Crystal record: Sc5Co2C7 (Cmmm)

The starting structure is that of Sc5Re2C7 (Cmmm), with Re replaced by Co.

Method
VASP relaxed the atoms and the lattice in PBE, with PBE PAW potentials (C, Sc_sv, Co), a 520 eV cutoff, Gaussian smearing of 0.1 eV and 4×4×8 k-points along the computed cell's own vectors. The spins are collinear and spin–orbit coupling is left out, so no moment has an orbital part. An atom's moment is the part within a sphere round it, so the atoms' moments needn't add up to the cell's.

Computing times, on virtual CPUs of a shared Intel Xeon server
Method | k-points | Work | Runs | Total CPU time
PBE (VASP) | 4×4×8 | 1 cell of 14 atoms, relaxed | 7 | 6.4 h
A total includes any relaxation, mostly from another method's geometry, and further runs for band edges, spin states, other properties or references, whose cells and meshes can differ.

The PBE formation energy is against the pure elements, each relaxed by the same method, and has no fitted corrections. In a test on known compounds, such values lay typically 0.05 eV per atom from measured enthalpies, and over 0.18 in one case of ten. It doesn't show whether the crystal is stable against other compounds.

Structure
The crystal is orthorhombic (Cmmm). Its 14-atom cell in fractional coordinates:
a, b, c = 7.569, 7.569, 3.287 Å; α, β, γ = 90°, 90°, 121.04°
C 0 0 0
C 0 0.5 0
C 0.5 0 0
C 0.1814 0.1814 0
C 0.8186 0.8186 0
C 0.6276 0.3724 0.5
C 0.3724 0.6276 0.5
Sc 0.0799 0.3437 0.5
Sc 0.3437 0.0799 0.5
Sc 0.5 0.5 0
Sc 0.9201 0.6563 0.5
Sc 0.6563 0.9201 0.5
Co 0.7119 0.2881 0
Co 0.2881 0.7119 0

Spin moments in μB, in the same order of atoms:
PBE: 0.00 0.00 0.00 0.00 0.00 0.00 0.00 0.00 0.00 0.00 0.00 0.00 0.00 0.00

Results
Property | Method and value
Net spin moment of the 14-atom cell | PBE gives 0.00 μB
Formation energy | PBE gives −0.323 eV/atom
Volume | PBE gives 11.53 Å³ per atom

In PBE the state given has no atom with a moment of 0.1 μB or more, and no gap or one of under 0.1 eV. Its spins started with sizes of 2.5 μB on Co. The crystal was first relaxed from a start with parallel spins, and two other patterns of signs were then tried at that geometry. Both ended with much the same moments as the first. An order that wasn't tried may lie lower. The relaxation kept the symmetry of the atoms and their starting spins. Any distortions of under 0.02 Å were then averaged out.